Relaxed structures: SnIn2S2Te2

In SnIn2S2Te2, every Sn atom was replaced by Ge or Pb. Each began in the structure of SnIn2S2Te2, and the atoms and the lattice relaxed within its symmetry.

SnIn2S2Te2 (R3m), relaxed in rVV10 (our DFT code):
{"group": "R3m", "cell": {"a": 4.148, "c": 39.595}, "sites": [["In", "3a", 0, 0, 0.0001], ["In", "3a", 0, 0, 0.5811], ["S", "3a", 0, 0, 0.2931], ["S", "3a", 0, 0, 0.6998], ["Sn", "3a", 0, 0, 0.4209], ["Te", "3a", 0, 0, 0.1311], ["Te", "3a", 0, 0, 0.8739]]}

SnIn2S2Te2 (R3m), relaxed in vdW-DF3-opt2 (Quantum ESPRESSO):
{"group": "R3m", "cell": {"a": 4.083, "c": 39.015}, "sites": [["In", "3a", 0, 0, 0.0003], ["In", "3a", 0, 0, 0.5816], ["S", "3a", 0, 0, 0.2936], ["S", "3a", 0, 0, 0.7003], ["Sn", "3a", 0, 0, 0.4198], ["Te", "3a", 0, 0, 0.13], ["Te", "3a", 0, 0, 0.8744]]}

SnIn2S2Te2 (R3m), relaxed in optB88-vdW (CP2K):
{"group": "R3m", "cell": {"a": 4.135, "c": 40.364}, "sites": [["In", "3a", 0, 0, 0.0005], ["In", "3a", 0, 0, 0.4176], ["S", "3a", 0, 0, 0.3024], ["S", "3a", 0, 0, 0.7069], ["Sn", "3a", 0, 0, 0.579], ["Te", "3a", 0, 0, 0.1242], ["Te", "3a", 0, 0, 0.8695]]}

GeIn2S2Te2 (R3m), relaxed in rVV10 (our DFT code) (doubtful):
{"group": "R3m", "cell": {"a": 4.061, "c": 39.504}, "sites": [["Ge", "3a", 0, 0, 0.4222], ["In", "3a", 0, 0, 0.0021], ["In", "3a", 0, 0, 0.5817], ["S", "3a", 0, 0, 0.2931], ["S", "3a", 0, 0, 0.7011], ["Te", "3a", 0, 0, 0.1274], ["Te", "3a", 0, 0, 0.8724]]}

GeIn2S2Te2 (R3m), relaxed in vdW-DF3-opt2 (Quantum ESPRESSO):
{"group": "R3m", "cell": {"a": 3.994, "c": 38.846}, "sites": [["Ge", "3a", 0, 0, 0.4208], ["In", "3a", 0, 0, 0.0024], ["In", "3a", 0, 0, 0.5822], ["S", "3a", 0, 0, 0.2937], ["S", "3a", 0, 0, 0.7021], ["Te", "3a", 0, 0, 0.1261], ["Te", "3a", 0, 0, 0.8728]]}

GeIn2S2Te2 (R3m), relaxed in r2SCAN+rVV10 (our DFT code):
{"group": "R3m", "cell": {"a": 3.984, "c": 39.277}, "sites": [["Ge", "3a", 0, 0, 0.5789], ["In", "3a", 0, 0, 0.4175], ["In", "3a", 0, 0, 0.9979], ["S", "3a", 0, 0, 0.2999], ["S", "3a", 0, 0, 0.7062], ["Te", "3a", 0, 0, 0.1252], ["Te", "3a", 0, 0, 0.8744]]}

GeIn2S2Te2 (R3m), relaxed in optB88-vdW (CP2K):
{"group": "R3m", "cell": {"a": 4.048, "c": 40.12}, "sites": [["Ge", "3a", 0, 0, 0.4213], ["In", "3a", 0, 0, 0.0016], ["In", "3a", 0, 0, 0.5832], ["S", "3a", 0, 0, 0.2934], ["S", "3a", 0, 0, 0.6998], ["Te", "3a", 0, 0, 0.1263], ["Te", "3a", 0, 0, 0.8744]]}

PbIn2S2Te2 (R3m), relaxed in rVV10 (our DFT code):
{"group": "R3m", "cell": {"a": 4.145, "c": 40.357}, "sites": [["In", "3a", 0, 0, 0.5811], ["In", "3a", 0, 0, 0.9987], ["Pb", "3a", 0, 0, 0.4217], ["S", "3a", 0, 0, 0.2922], ["S", "3a", 0, 0, 0.6973], ["Te", "3a", 0, 0, 0.1348], ["Te", "3a", 0, 0, 0.8742]]}

PbIn2S2Te2 (R3m), relaxed in vdW-DF3-opt2 (Quantum ESPRESSO):
{"group": "R3m", "cell": {"a": 4.078, "c": 39.808}, "sites": [["In", "3a", 0, 0, 0.0013], ["In", "3a", 0, 0, 0.4185], ["Pb", "3a", 0, 0, 0.5785], ["S", "3a", 0, 0, 0.3027], ["S", "3a", 0, 0, 0.7078], ["Te", "3a", 0, 0, 0.1255], ["Te", "3a", 0, 0, 0.8657]]}

PbIn2S2Te2 (R3m), relaxed in r2SCAN+rVV10 (our DFT code):
{"group": "R3m", "cell": {"a": 4.054, "c": 40.795}, "sites": [["In", "3a", 0, 0, 0.5823], ["In", "3a", 0, 0, 0.9981], ["Pb", "3a", 0, 0, 0.4222], ["S", "3a", 0, 0, 0.2923], ["S", "3a", 0, 0, 0.6946], ["Te", "3a", 0, 0, 0.1334], ["Te", "3a", 0, 0, 0.8772]]}

PbIn2S2Te2 (R3m), relaxed in optB88-vdW (CP2K):
{"group": "R3m", "cell": {"a": 4.13, "c": 41.215}, "sites": [["In", "3a", 0, 0, 0.5826], ["In", "3a", 0, 0, 0.9981], ["Pb", "3a", 0, 0, 0.4219], ["S", "3a", 0, 0, 0.2923], ["S", "3a", 0, 0, 0.6952], ["Te", "3a", 0, 0, 0.1335], ["Te", "3a", 0, 0, 0.8764]]}

GeIn2S2Te2 (R3m), held on the lattice of SnIn2S2Te2, relaxed in rVV10 (our DFT code):
{"group": "R3m", "cell": {"a": 4.148, "c": 39.6}, "sites": [["Ge", "3a", 0, 0, 0.578], ["In", "3a", 0, 0, 0.4185], ["In", "3a", 0, 0, 0.9979], ["S", "3a", 0, 0, 0.2997], ["S", "3a", 0, 0, 0.7064], ["Te", "3a", 0, 0, 0.126], ["Te", "3a", 0, 0, 0.8735]]}

GeIn2S2Te2 (R3m), held on the lattice of SnIn2S2Te2, relaxed in vdW-DF3-opt2 (Quantum ESPRESSO):
{"group": "R3m", "cell": {"a": 4.084, "c": 39.005}, "sites": [["Ge", "3a", 0, 0, 0.4202], ["In", "3a", 0, 0, 0.0025], ["In", "3a", 0, 0, 0.5823], ["S", "3a", 0, 0, 0.2943], ["S", "3a", 0, 0, 0.7011], ["Te", "3a", 0, 0, 0.1247], ["Te", "3a", 0, 0, 0.8749]]}

GeIn2S2Te2 (R3m), held on the lattice of SnIn2S2Te2, relaxed in r2SCAN+rVV10 (our DFT code):
{"group": "R3m", "cell": {"a": 4.059, "c": 39.651}, "sites": [["Ge", "3a", 0, 0, 0.4203], ["In", "3a", 0, 0, 0.0021], ["In", "3a", 0, 0, 0.5832], ["S", "3a", 0, 0, 0.2944], ["S", "3a", 0, 0, 0.699], ["Te", "3a", 0, 0, 0.1239], ["Te", "3a", 0, 0, 0.877]]}

GeIn2S2Te2 (R3m), held on the lattice of SnIn2S2Te2, relaxed in optB88-vdW (CP2K):
{"group": "R3m", "cell": {"a": 4.135, "c": 40.376}, "sites": [["Ge", "3a", 0, 0, 0.4206], ["In", "3a", 0, 0, 0.0016], ["In", "3a", 0, 0, 0.5835], ["S", "3a", 0, 0, 0.2941], ["S", "3a", 0, 0, 0.6989], ["Te", "3a", 0, 0, 0.1248], ["Te", "3a", 0, 0, 0.8764]]}
